Computed properties of MgLaCu2P2 (P-3m1)

MgLaCu2P2 was derived from MgLaNi2P2 (P-3m1) by replacing Ni by Cu.

Structure relaxed by PBEsol in a DFT program. Relaxed separately: the hybrid HSE06, the machine-learned potential PET-OMat-S and r2SCAN.

Computing times, on virtual CPUs of a shared AMD EPYC server
Method | k-points | One run
PBEsol | 11×11×6 | 28 s on 1 CPU
r2SCAN | 11×11×6 | 26 s on 1 CPU
HSE06 | 9×9×5 | 46 s on 4 CPUs
HSEsol | 9×9×5 | 46 s on 4 CPUs
PET-OMat-S | n/a | under 1 s on 1 CPU
One run is the wall time to compute the 6-atom cell from scratch, at fixed geometry with those k-points, plus any analysis of its bands, orbitals and charges, which differs between methods.

The formation energy's elemental references include orthorhombic P. HSE06 tends to make a metal's bands too wide and its moments too large, so a GGA is often nearer to measurement. The density of states is a broadened average over interpolated bands, and can be 20% or more from the value at the Fermi level itself.

Property | PBEsol | HSE06 | PET-OMat-S | r2SCAN
Formation energy (eV/atom) | −0.755 | −0.816 | −0.732 | −0.808
Volume per atom (Å³) | 17.02 | 17.53 | 17.43 | 17.53
Bulk modulus (GPa) | 93 | 89 | 90 | 92
Density of states at E_F (states/eV per atom) | 0.28 | 0.23 | n/a | 0.27
Shear modulus (GPa) | 43 | 39 | 42 | 39
Debye temperature from elasticity (K) | 353 | 339 | 350 | 342
Highest phonon at Γ (cm⁻¹) | 318 | 302 | 309 | 309

It has no band gap in PBEsol. It has none in HSE06 or HSEsol either.

At 0 K, PBEsol finds no imaginary vibration at the zone centre.

The crystal is trigonal (P-3m1). Its primitive cell in POSCAR format:
MgLaCu2P2
1.0
0 -3.4402 1.9862
0 3.4402 1.9862
-7.4734 0 0
Mg P Cu La
1 2 2 1
Direct
0 0 0.5
0.3333 0.6667 0.7315
0.6667 0.3333 0.2685
0.3333 0.6667 0.2836
0.6667 0.3333 0.7164
0 0 0